Computed properties of CuInPI (R3m)

This crystal was derived from CuInPCl (R3m; itself made from CdTe by substitution) by replacing Cl by I.

Our DFT code relaxed the cell in LDA, with our DFT code's soft PAW datasets, plane waves to 420 eV, Gaussian smearing of 0.02 eV. That geometry also served for the hybrid HSE06 (our DFT code) and r2SCAN (GPAW). A copy was also relaxed with the machine-learned potential SevenNet-l3i5.

Computing times, on virtual CPUs of a shared Intel Xeon (Granite Rapids) server
Method | k-points | One run
LDA (our DFT code) | 8×8×8 | 55 s on 1 CPU
r2SCAN (GPAW) | 8×8×8 | not given
HSE06 (our DFT code) | 4×4×4 | 1.7 min on 1 CPU
SevenNet-l3i5 | n/a | under 1 s on 1 CPU
One run is the wall time to compute the 4-atom cell from scratch, at fixed geometry with those k-points, plus any analysis of its bands, orbitals and charges, which differs between methods.

Spin-orbit coupling is left out of the properties listed below, though the crystal holds I. The formation energy's elemental references include the I2 molecule and orthorhombic P.

Property | Method and value
Band gap (eV) | LDA gives 0.51, HSE06 gives 1.64, r2SCAN gives 1.05
Formation energy (eV/atom) | LDA gives −0.286, SevenNet-l3i5 gives −0.209
Volume per atom (Å³) | LDA gives 25.37, SevenNet-l3i5 gives 27.65
Bulk modulus (GPa) | LDA gives 57, SevenNet-l3i5 gives 38
Harmonic-mean electron mass (m_e) | LDA gives 0.068
Harmonic-mean hole mass (m_e) | LDA gives 0.18
Shear modulus (GPa) | LDA gives 22, SevenNet-l3i5 gives 19
Highest TO phonon at Γ (cm⁻¹) | LDA gives 344, SevenNet-l3i5 gives 324

In LDA the gap is direct; the valence edge is mainly I p and Cu d; the conduction edge is mainly In s and P s.

At 0 K, LDA finds no imaginary vibration at the zone centre.

The crystal is trigonal (R3m). Its primitive cell in POSCAR format:
CuInPI
1.0
4.1319 0 0
-2.066 -3.5783 0
0 2.3856 -6.8637
P I Cu In
1 1 1 1
Direct
0.6197 0.2394 0.8591
0.1302 0.2603 0.3905
0.5135 0.027 0.5405
0.9866 0.9733 0.9599

In has 1 I at 2.96 and 3 P at 2.48 Å; Cu has 3 I at 2.60 and 1 P at 2.19 Å.